Relaxed structures: ScTe

The amount of Mg in ScTe was varied, by putting it in place of one Sc atom in cells of 36, 16 and 8 atoms. In each cell the atoms and the lattice relaxed.

Mg substituting for Sc in ScTe (P63/mmc), 5.56% Mg, relaxed in r2SCAN (VASP):
{"group": "R-3m", "cell": {"a": 12.543, "c": 20.503}, "sites": [["Mg", "3a", 0, 0, 0], ["Sc", "3b", 0, 0, 0.5], ["Sc", "6c", 0, 0, 0.1639], ["Sc", "6c", 0, 0, 0.3332], ["Sc", "18f", 0, 0.34, 0], ["Sc", "18g", 0, 0.3359, 0.5], ["Te", "18h", 0.1091, 0.5546, 0.5858], ["Te", "18h", 0.1101, 0.2202, 0.2484], ["Te", "18h", 0.1109, 0.2218, 0.5831]]}

Mg substituting for Sc in ScTe (P63/mmc), 5.56% Mg, relaxed in PBEsol (Quantum ESPRESSO):
{"group": "R-3m", "cell": {"a": 12.211, "c": 20.603}, "sites": [["Mg", "3a", 0, 0, 0], ["Sc", "3b", 0, 0, 0.5], ["Sc", "6c", 0, 0, 0.1618], ["Sc", "6c", 0, 0, 0.334], ["Sc", "18f", 0, 0.3425, 0], ["Sc", "18g", 0, 0.3358, 0.5], ["Te", "18h", 0.1071, 0.5536, 0.5865], ["Te", "18h", 0.1093, 0.2186, 0.2478], ["Te", "18h", 0.1111, 0.2222, 0.583]]}

Mg substituting for Sc in ScTe (P63/mmc), 12.5% Mg, relaxed in r2SCAN (VASP):
{"group": "C2/m", "cell": {"a": 13.485, "b": 8.44, "c": 9.943, "beta": 132.67}, "sites": [["Mg", "2a", 0, 0, 0], ["Sc", "2b", 0, 0.5, 0], ["Sc", "4f", 0.25, 0.25, 0.5], ["Sc", "4h", 0, 0.2484, 0.5], ["Sc", "4i", 0.2495, 0.5, 0.0007], ["Te", "4i", 0.0418, 0.5, 0.3332], ["Te", "4i", 0.0423, 0, 0.3329], ["Te", "8j", 0.2071, 0.25, 0.1665]]}

Mg substituting for Sc in ScTe (P63/mmc), 12.5% Mg, relaxed in PBEsol (Quantum ESPRESSO):
{"group": "C2/m", "cell": {"a": 13.48, "b": 8.249, "c": 9.823, "beta": 133.31}, "sites": [["Mg", "2a", 0, 0, 0], ["Sc", "2b", 0, 0.5, 0], ["Sc", "4f", 0.25, 0.25, 0.5], ["Sc", "4h", 0, 0.2503, 0.5], ["Sc", "4i", 0.2498, 0.5, 0.9995], ["Te", "4i", 0.0422, 0, 0.3341], ["Te", "4i", 0.0422, 0.5, 0.3328], ["Te", "8j", 0.2078, 0.2511, 0.1671]]}

Mg substituting for Sc in ScTe (P63/mmc), 25% Mg, relaxed in r2SCAN (VASP):
8
Lattice="4.1944 0 0 -2.0972 3.6325 0 0 0 13.6303" pbc="T T T"
Mg 0 0 0
Te 0 2.422 1.686
Sc 0 0 3.423
Te 2.097 1.211 5.12
Sc 0 0 6.815
Te 0 2.422 8.51
Sc 0 0 10.208
Te 2.097 1.211 11.944

Mg substituting for Sc in ScTe (P63/mmc), 25% Mg, relaxed in PBEsol (Quantum ESPRESSO):
8
Lattice="4.1189 0 0 -2.0594 3.567 0 0 0 13.5645" pbc="T T T"
Mg 0 0 0
Te 0 2.378 1.691
Sc 0 0 3.404
Te 2.059 1.189 5.097
Sc 0 0 6.782
Te 0 2.378 8.468
Sc 0 0 10.161
Te 2.059 1.189 11.873

Mg substituting for Sc in ScTe (P63/mmc), 25% Mg, relaxed in LDA (GPAW):
8
Lattice="4.0687 0 0 -2.0343 3.5236 0 0 0 13.4484" pbc="T T T"
Mg 0 0 0
Te 0 2.349 1.676
Sc 0 0 3.376
Te 2.034 1.175 5.054
Sc 0 0 6.724
Te 0 2.349 8.395
Sc 0 0 10.073
Te 2.034 1.175 11.772
